Relaxed structures: In2TeS

In In2TeS, every In atom was replaced by Ga, Hg or Pb. Each began in the structure of In2TeS, and the atoms and the lattice relaxed within its symmetry.

Pb2TeS (R-3m), held on the lattice of In2TeS, relaxed in PBEsol (VASP):
{"group": "R-3m", "cell": {"a": 4.174, "c": 20.183}, "sites": [["Pb", "6c", 0, 0, 0.2405], ["S", "3b", 0, 0, 0.5], ["Te", "3a", 0, 0, 0]]}
